Relaxed structures: Sc3GaAl2N6

One point defect at a time was put into Sc3GaAl2N6: Sc vacancy (site 1 of 2); Ga-on-Sc antisite (site 2 of 2); Al-on-Ga antisite. The perfect cell has 48 atoms. Its lattice was held, and the atoms relaxed.

A neutral Sc vacancy (site 1 of 2) in Sc3GaAl2N6 (P-3m1), 48-atom cell, spin-polarized, relaxed in r2SCAN (VASP):
{"group": "P3m1", "cell": {"a": 6.132, "c": 14.814}, "sites": [["Al", "1a", 0, 0, 0.6653], ["Al", "1c", "2/3", "1/3", 0.3375], ["Al", "3d", 0.0006, 0.5003, 0.6654], ["Al", "3d", 0.1612, 0.3224, 0.3302], ["Ga", "1b", "1/3", "2/3", 0.9935], ["Ga", "3d", 0.327, 0.1635, 0.0044], ["N", "1a", 0, 0, 0.4105], ["N", "1a", 0, 0, 0.9187], ["N", "1b", "1/3", "2/3", 0.2587], ["N", "1b", "1/3", "2/3", 0.7411], ["N", "1c", "2/3", "1/3", 0.0811], ["N", "1c", "2/3", "1/3", 0.5901], ["N", "3d", 0.1666, 0.3332, 0.59], ["N", "3d", 0.1716, 0.3432, 0.0759], ["N", "3d", 0.3335, 0.1667, 0.7412], ["N", "3d", 0.3423, 0.1711, 0.2627], ["N", "3d", 0.5001, 0.0003, 0.9181], ["N", "3d", 0.5005, 0.001, 0.4122], ["Sc", "1b", "1/3", "2/3", 0.4974], ["Sc", "1c", "2/3", "1/3", 0.8324], ["Sc", "3d", 0.1661, 0.3322, 0.8313], ["Sc", "3d", 0.3332, 0.1666, 0.4999], ["Sc", "3d", 0.5008, 0.0015, 0.1705]]}

A neutral Sc vacancy (site 1 of 2) in Sc3GaAl2N6 (P-3m1), 48-atom cell, spin-polarized, relaxed in PBEsol (VASP) (doubtful):
{"group": "P3m1", "cell": {"a": 6.116, "c": 14.731}, "sites": [["Al", "1a", 0, 0, 0.6655], ["Al", "1c", "2/3", "1/3", 0.3358], ["Al", "3d", 0.0007, 0.5003, 0.6655], ["Al", "3d", 0.1609, 0.3218, 0.3295], ["Ga", "1b", "1/3", "2/3", 0.9966], ["Ga", "3d", 0.3252, 0.1626, 0.0056], ["N", "1a", 0, 0, 0.411], ["N", "1a", 0, 0, 0.918], ["N", "1b", "1/3", "2/3", 0.2582], ["N", "1b", "1/3", "2/3", 0.7417], ["N", "1c", "2/3", "1/3", 0.0815], ["N", "1c", "2/3", "1/3", 0.5894], ["N", "3d", 0.1666, 0.3332, 0.5895], ["N", "3d", 0.1724, 0.3447, 0.0758], ["N", "3d", 0.3331, 0.1666, 0.7416], ["N", "3d", 0.3441, 0.1721, 0.2623], ["N", "3d", 0.5003, 0.0005, 0.4129], ["N", "3d", 0.5008, 0.0015, 0.9171], ["Sc", "1b", "1/3", "2/3", 0.4968], ["Sc", "1c", "2/3", "1/3", 0.8328], ["Sc", "3d", 0.1665, 0.3329, 0.8321], ["Sc", "3d", 0.3335, 0.1668, 0.4995], ["Sc", "3d", 0.5007, 0.0014, 0.1702]]}

A neutral Ga-on-Sc antisite (site 2 of 2) in Sc3GaAl2N6 (P-3m1), 48-atom cell, relaxed in r2SCAN (VASP):
{"group": "P-3m1", "cell": {"a": 6.132, "c": 14.814}, "sites": [["Al", "2d", "1/3", "2/3", 0.3328], ["Al", "6i", 0.1649, 0.3298, 0.6644], ["Ga", "1a", 0, 0, 0], ["Ga", "1b", 0, 0, 0.5], ["Ga", "3e", 0, 0.5, 0], ["N", "2c", 0, 0, 0.2576], ["N", "2d", "1/3", "2/3", 0.0803], ["N", "2d", "1/3", "2/3", 0.5887], ["N", "6i", 0.0014, 0.5007, 0.2591], ["N", "6i", 0.1628, 0.3257, 0.411], ["N", "6i", 0.1669, 0.3338, 0.9194], ["Sc", "2d", "1/3", "2/3", 0.8301], ["Sc", "3f", 0, 0.5, 0.5], ["Sc", "6i", 0.1665, 0.3329, 0.1684]]}

A neutral Ga-on-Sc antisite (site 2 of 2) in Sc3GaAl2N6 (P-3m1), 48-atom cell, relaxed in PBEsol (VASP):
{"group": "P-3m1", "cell": {"a": 6.116, "c": 14.731}, "sites": [["Al", "2d", "1/3", "2/3", 0.3328], ["Al", "6i", 0.1651, 0.3302, 0.6648], ["Ga", "1a", 0, 0, 0], ["Ga", "1b", 0, 0, 0.5], ["Ga", "3e", 0, 0.5, 0], ["N", "2c", 0, 0, 0.2569], ["N", "2d", "1/3", "2/3", 0.0806], ["N", "2d", "1/3", "2/3", 0.5882], ["N", "6i", 0.0012, 0.5006, 0.2584], ["N", "6i", 0.1632, 0.3264, 0.4111], ["N", "6i", 0.1669, 0.3338, 0.9191], ["Sc", "2d", "1/3", "2/3", 0.8305], ["Sc", "3f", 0, 0.5, 0.5], ["Sc", "6i", 0.1665, 0.3329, 0.1682]]}

A neutral Al-on-Ga antisite in Sc3GaAl2N6 (P-3m1), 48-atom cell, relaxed in r2SCAN (VASP):
{"group": "P-3m1", "cell": {"a": 6.132, "c": 14.814}, "sites": [["Al", "1a", 0, 0, 0], ["Al", "2d", "1/3", "2/3", 0.3342], ["Al", "6i", 0.1668, 0.3337, 0.666], ["Ga", "3e", 0, 0.5, 0], ["N", "2c", 0, 0, 0.2584], ["N", "2d", "1/3", "2/3", 0.0801], ["N", "2d", "1/3", "2/3", 0.5898], ["N", "6i", 0.0009, 0.5005, 0.7423], ["N", "6i", 0.1634, 0.3269, 0.9209], ["N", "6i", 0.1668, 0.3336, 0.4102], ["Sc", "1b", 0, 0, 0.5], ["Sc", "2d", "1/3", "2/3", 0.8332], ["Sc", "3f", 0, 0.5, 0.5], ["Sc", "6i", 0.1666, 0.3331, 0.1684]]}

A neutral Al-on-Ga antisite in Sc3GaAl2N6 (P-3m1), 48-atom cell, relaxed in PBEsol (VASP):
{"group": "P-3m1", "cell": {"a": 6.116, "c": 14.731}, "sites": [["Al", "1a", 0, 0, 0], ["Al", "2d", "1/3", "2/3", 0.3342], ["Al", "6i", 0.1669, 0.3337, 0.6661], ["Ga", "3e", 0, 0.5, 0], ["N", "2c", 0, 0, 0.2578], ["N", "2d", "1/3", "2/3", 0.0805], ["N", "2d", "1/3", "2/3", 0.5893], ["N", "6i", 0.0009, 0.5005, 0.7429], ["N", "6i", 0.1635, 0.3269, 0.9204], ["N", "6i", 0.1668, 0.3336, 0.4107], ["Sc", "1b", 0, 0, 0.5], ["Sc", "2d", "1/3", "2/3", 0.8333], ["Sc", "3f", 0, 0.5, 0.5], ["Sc", "6i", 0.1666, 0.3332, 0.1683]]}
